Tetragonal CaCdZnSi2 from first principles

CaCdZnSi2 was modelled from CaAgZnSi2 (I-4m2) by replacing Ag by Cd.

How was it computed?
The geometry is from r2SCAN (our DFT code, 500 eV cutoff) under symmetry constraints. Single-point runs followed with RPA@r2SCAN (VASP). Values from the hybrid HSE06 (our DFT code) and PBEsol (our DFT code) follow a separate relaxation.

Computing times, on virtual CPUs of a shared AMD EPYC server
Method | k-points | One run
r2SCAN (our DFT code) | 9×9×9 | 61 s on 1 CPU
PBEsol (our DFT code) | 9×9×9 | 56 s on 1 CPU
SCAN (VASP) | 9×9×9 | not given
mBEEF (VASP) | 9×9×9 | not given
HSE06 (our DFT code) | 7×7×7 | 76 s on 4 CPUs
HISS (our DFT code) | 7×7×7 | 75 s on 4 CPUs
RPA@r2SCAN (VASP) | n/a | not given
One run is the wall time to compute the 5-atom cell from scratch, at fixed geometry with those k-points, plus any analysis of its bands, orbitals and charges, which differs between methods. The RPA's time for a cell covers about twenty starts of its program, on the primitive cell and several k-meshes, which count as one run.

The RPA's numerical error is about 5 meV per atom in a crystal with a clear gap and 15 in one without, or at times three times that, so it doesn't resolve smaller differences. HSE06 tends to make a metal's bands too wide and its moments too large, so a GGA is often nearer to measurement. The density of states is a broadened average over interpolated bands, and can be 20% or more from the value at the Fermi level itself.

Where are the atoms?
The crystal is tetragonal, I-4m2 (No. 119), with a = 4.337 Å, c = 10.519 Å. Its sites are Si 4e (0, 0, 0.3892); Ca 2a (0, 0, 0); Zn 2d (1/2, 0, 1/4); Cd 2c (0, 1/2, 1/4).

What is known of its stability?
At 0 K, r2SCAN finds a vibration that is very soft or unstable.

What does the calculation predict?
Method | Formation energy (eV/atom) | Volume per atom (Å³) | Density of states at E_F (states/eV per atom) | Highest phonon at Γ (cm⁻¹)
r2SCAN | −0.223 | 19.78 | 0.23 | n/a
HSE06 | −0.187 | 20.09 | 0.16 | n/a
PBEsol | −0.226 | 19.31 | 0.31 | 457
RPA@r2SCAN | −0.150 | n/a | n/a | n/a

It has no band gap in r2SCAN. It has none in HSE06 or HISS either.